Pb5GeSn4 (R3m)

This crystal was derived from Si5GeSn4 (R3m; itself made from Si by substitution) by replacing Si by Pb.

Method
We optimised the atoms and lattice with plane-wave r2SCAN in VASP, keeping the symmetry. For comparison we relaxed it with PBEsol (VASP) and the machine-learned potential PET-MAD-S 1.6.

Computing times, on virtual CPUs of a shared Intel Xeon server
Method | k-points | One run
r2SCAN (VASP) | 8×8×8 | 3.9 min on 16 CPUs
PBEsol (VASP) | 8×8×8 | 2.2 min on 16 CPUs
LAK (VASP) | 8×8×8 | 29 min on 12 CPUs
mTASK (VASP) | 8×8×8 | 28 min on 12 CPUs
PET-MAD-S 1.6 | n/a | under 1 s on 1 CPU
One run is the wall time to compute the 10-atom cell from scratch, at fixed geometry with those k-points, plus any analysis of its bands, orbitals and charges, which differs between methods.

The density of states is a broadened average over interpolated bands, and can be 20% or more from the value at the Fermi level itself.

Structure
{"space_group": "R3m (No. 160, hexagonal axes)", "abc_angstrom": [4.719, 4.719, 58.118], "angles": [90, 90, 120], "sites": [["Pb", "3a", 0, 0, 0.9532], ["Pb", "3a", 0, 0, 0.9013], ["Pb", "3a", 0, 0, 0.1504], ["Pb", "3a", 0, 0, 0.0988], ["Pb", "3a", 0, 0, 0.3477], ["Ge", "3a", 0, 0, 0.3005], ["Sn", "3a", 0, 0, 0.5502], ["Sn", "3a", 0, 0, 0.5013], ["Sn", "3a", 0, 0, 0.7477], ["Sn", "3a", 0, 0, 0.699]]}

Stability
At 0 K, PET-MAD-S 1.6 finds no imaginary vibration in a supercell of 40 atoms. In r2SCAN it is unstable against its elements.

Properties
Property | r2SCAN | PBEsol | PET-MAD-S 1.6
Formation energy (eV/atom) | 0.146 | 0.210 | 0.141
Volume per atom (Å³) | 37.36 | 36.78 | 37.22
Bulk modulus (GPa) | n/a | n/a | 38
Density of states at E_F (states/eV per atom) | 0.19 | 0.22 | n/a

It has no band gap in r2SCAN, and the states at the Fermi level are mainly Pb p and Sn p.